Relaxed structures: La2PdAl6

Films of La2PdAl6 with (10-10) faces were cut to different thicknesses. Each has the bulk's composition, and bare surfaces. Indices refer to the conventional cell of the ordered crystal (P-3m1). The in-plane lattice was held at the bulk's, and all atoms relaxed.

La2PdAl6 (P-3m1), relaxed in PBEsol:
{"group": "P-3m1", "cell": {"a": 6.046, "c": 5.741}, "sites": [["Al", "6i", 0.1713, 0.3425, 0.3178], ["La", "2d", "1/3", "2/3", 0.8309], ["Pd", "1a", 0, 0, 0]]}

The (10-10) surface of La2PdAl6 (P-3m1), 5.2 Å film, relaxed in r2SCAN:
9
Lattice="6.0566 0 0 0 5.8715 0 0 0 16.5935" pbc="T T F"
La 0 4.862 6.464
Al 3.028 3.836 6.914
Al 1.369 1.851 7.384
Al 4.687 1.851 7.384
Pd 3.028 0 8.297
Al 1.369 4.021 9.21
Al 4.687 4.021 9.21
Al 3.028 2.036 9.679
La 0 1.009 10.13

The (10-10) surface of La2PdAl6 (P-3m1), 5.2 Å film, relaxed in PBEsol:
9
Lattice="6.0455 0 0 0 5.7412 0 0 0 16.5935" pbc="T T F"
La 0 4.691 6.495
Al 3.023 3.763 6.848
Al 1.367 1.78 7.369
Al 4.678 1.78 7.369
Pd 3.023 0 8.297
Al 1.367 3.961 9.224
Al 4.678 3.961 9.224
Al 3.023 1.978 9.745
La 0 1.05 10.099

The (10-10) surface of La2PdAl6 (P-3m1), 10.5 Å film, relaxed in r2SCAN:
18
Lattice="6.0566 0 0 0 5.8715 0 0 0 21.8375" pbc="T T F"
La 0 4.821 6.498
Al 3.028 3.957 6.701
Al 1.502 1.909 7.404
Al 4.554 1.909 7.404
Pd 3.028 0.055 8.281
Al 1.46 4.01 9.173
Al 4.597 4.01 9.173
La 0 0.947 10.048
Al 3.028 1.944 10.047
Al 0 3.927 11.791
La 3.028 4.925 11.789
Al 1.568 1.861 12.664
Al 4.488 1.861 12.664
Pd 0 5.816 13.556
Al 1.526 3.962 14.433
Al 4.531 3.962 14.433
Al 0 1.914 15.137
La 3.028 1.051 15.339

The (10-10) surface of La2PdAl6 (P-3m1), 10.5 Å film, relaxed in PBEsol:
18
Lattice="6.0455 0 0 0 5.7412 0 0 0 21.8375" pbc="T T F"
La 0 4.667 6.517
Al 3.023 3.888 6.677
Al 1.47 1.844 7.373
Al 4.575 1.844 7.373
Pd 3.023 0.065 8.299
Al 1.444 3.947 9.177
Al 4.602 3.947 9.177
La 0 0.991 10.051
Al 3.023 1.885 10.083
Al 0 3.857 11.755
La 3.023 4.751 11.787
Al 1.579 1.794 12.66
Al 4.467 1.794 12.66
Pd 0 5.677 13.538
Al 1.553 3.897 14.464
Al 4.493 3.897 14.464
Al 0 1.853 15.161
La 3.023 1.074 15.32

The (10-10) surface of La2PdAl6 (P-3m1), 15.7 Å film, relaxed in r2SCAN:
27
Lattice="6.0566 0 0 0 5.8715 0 0 0 27.0815" pbc="T T F"
La 0 4.832 6.485
Al 3.028 3.967 6.689
Al 1.502 1.923 7.389
Al 4.555 1.923 7.389
Pd 3.028 0.068 8.267
Al 1.451 4.025 9.154
Al 4.605 4.025 9.154
La 0 0.961 10.041
Al 3.028 1.972 10.013
La 3.028 4.936 11.749
Al 0 3.972 11.78
Al 1.543 1.887 12.673
Al 4.513 1.887 12.673
Pd 0 0 13.541
Al 1.543 3.984 14.408
Al 4.513 3.984 14.408
La 3.028 0.936 15.332
Al 0 1.899 15.301
La 0 4.91 17.041
Al 3.028 3.9 17.068
Al 1.451 1.847 17.927
Al 4.605 1.847 17.927
Pd 3.028 5.803 18.815
Al 1.502 3.948 19.692
Al 4.555 3.948 19.692
Al 3.028 1.905 20.392
La 0 1.04 20.597

The (10-10) surface of La2PdAl6 (P-3m1), 15.7 Å film, relaxed in PBEsol:
27
Lattice="6.0455 0 0 0 5.7412 0 0 0 27.0815" pbc="T T F"
La 0 4.681 6.517
Al 3.023 3.9 6.674
Al 1.472 1.858 7.362
Al 4.574 1.858 7.362
Pd 3.023 0.079 8.299
Al 1.436 3.96 9.165
Al 4.609 3.96 9.165
La 0 1.005 10.043
Al 3.023 1.91 10.072
Al 0 3.909 11.762
La 3.023 4.77 11.752
Al 1.561 1.821 12.662
Al 4.484 1.821 12.662
Pd 0 0 13.541
Al 1.561 3.92 14.42
Al 4.484 3.92 14.42
La 3.023 0.971 15.33
Al 0 1.832 15.319
Al 3.023 3.831 17.009
La 0 4.736 17.038
Al 1.436 1.782 17.917
Al 4.609 1.782 17.917
Pd 3.023 5.662 18.783
Al 1.472 3.884 19.72
Al 4.574 3.884 19.72
Al 3.023 1.841 20.408
La 0 1.06 20.565

The (10-10) surface of La2PdAl6 (P-3m1), 21.0 Å film, relaxed in r2SCAN:
36
Lattice="6.0566 0 0 0 5.8715 0 0 0 32.3255" pbc="T T F"
La 0 4.833 6.486
Al 3.028 3.967 6.68
Al 1.502 1.925 7.386
Al 4.554 1.925 7.386
Pd 3.028 0.067 8.255
Al 1.459 4.022 9.154
Al 4.598 4.022 9.154
La 0 0.957 10.031
Al 3.028 1.966 10.017
La 3.028 4.964 11.745
Al 0 3.987 11.762
Al 1.545 1.9 12.648
Al 4.511 1.9 12.648
Pd 0 0.012 13.536
Al 1.563 4.005 14.387
Al 4.493 4.005 14.387
La 3.028 0.967 15.307
Al 0 1.926 15.267
La 0 4.904 17.018
Al 3.028 3.946 17.058
Al 1.465 1.866 17.938
Al 4.591 1.866 17.938
Pd 3.028 5.859 18.789
Al 1.483 3.971 19.678
Al 4.573 3.971 19.678
La 0 0.907 20.58
Al 3.028 1.884 20.563
Al 0 3.906 22.309
La 3.028 4.915 22.295
Al 1.569 1.849 23.171
Al 4.487 1.849 23.171
Pd 0 5.805 24.071
Al 1.526 3.947 24.94
Al 4.53 3.947 24.94
Al 0 1.905 25.645
La 3.028 1.038 25.839

The (10-10) surface of La2PdAl6 (P-3m1), 21.0 Å film, relaxed in PBEsol:
36
Lattice="6.0455 0 0 0 5.7412 0 0 0 32.3255" pbc="T T F"
La 0 4.684 6.527
Al 3.023 3.903 6.674
Al 1.473 1.863 7.368
Al 4.573 1.863 7.368
Pd 3.023 0.081 8.292
Al 1.446 3.96 9.176
Al 4.599 3.96 9.176
La 0 1 10.043
Al 3.023 1.906 10.079
Al 0 3.927 11.75
La 3.023 4.801 11.761
Al 1.561 1.837 12.646
Al 4.484 1.837 12.646
Pd 0 0.014 13.542
Al 1.573 3.939 14.411
Al 4.473 3.939 14.411
La 3.023 0.997 15.306
Al 0 1.854 15.309
Al 3.023 3.887 17.017
La 0 4.745 17.019
Al 1.45 1.802 17.914
Al 4.596 1.802 17.914
Pd 3.023 5.727 18.783
Al 1.462 3.904 19.68
Al 4.584 3.904 19.68
La 0 0.94 20.565
Al 3.023 1.814 20.576
Al 0 3.835 22.246
La 3.023 4.741 22.282
Al 1.577 1.781 23.149
Al 4.469 1.781 23.149
Pd 0 5.661 24.034
Al 1.55 3.879 24.957
Al 4.496 3.879 24.957
Al 0 1.839 25.652
La 3.023 1.057 25.798
